Computed properties of SmLuCl6 (P-6)

SmLuCl6 was built from EuLuCl6 (Pm; itself made from EuCl3 by substitution) by replacing Eu by Sm.

Structure relaxed by PBEsol in the program VASP. Also run on that structure: TPSS (VASP).

Computing times, on virtual CPUs of a shared server
Method | k-points | Work | Runs | Total CPU time
PBEsol (VASP) | 6×9×6 | 3 cells of 8 atoms, relaxed | 39 | 8.5 h
TPSS (VASP) | 6×9×6 | 2 cells of 8 atoms, fixed geometry | 2 | 4.7 h
This crystal was computed as one of a series. A total includes any relaxation, mostly from another method's geometry, and further runs for band edges, spin states, other properties or references, whose cells and meshes can differ.

A machine-learned potential finds that this structure, once disturbed, distorts and gains at least 7 meV per atom. The density of states is a broadened average over interpolated bands, and can be 20% or more from the value at the Fermi level itself. PBEsol often misses the gap of magnetic compounds like this one. PBEsol: Without U the 4f levels lie too near the Fermi level. TPSS: Without U the 4f levels lie too near the Fermi level. The spins were started parallel, and another order may lie lower.

The crystal is hexagonal (P-6). Its primitive cell in extended XYZ format, in Å:
8
Lattice="7.2955 0 -0.0151 0 4.0084 0 -3.6347 0 6.3256" pbc="T T T"
Cl 2.896 0 3.808
Cl 2.55 0 0.589
Cl -1.947 2.004 4.402
Cl 0.822 2.004 2.423
Cl 1.151 2.004 5.811
Cl 5.51 0 1.898
Sm 0.009 0 4.212
Lu 3.652 2.004 2.098

Property | PBEsol | TPSS
Formation energy (eV/atom) | −2.179 | n/a
Spin moment per atom (μB) | 0.62 | 0.63
Volume per atom (Å³) | 23.10 | n/a
Density of states at E_F (states/eV per atom) | 1.07 | 0.85

It has no band gap in PBEsol, and the states at the Fermi level are mainly Sm f. The machine-learned potential MACE-MPA-0 has no result, as it relaxes the crystal to another structure.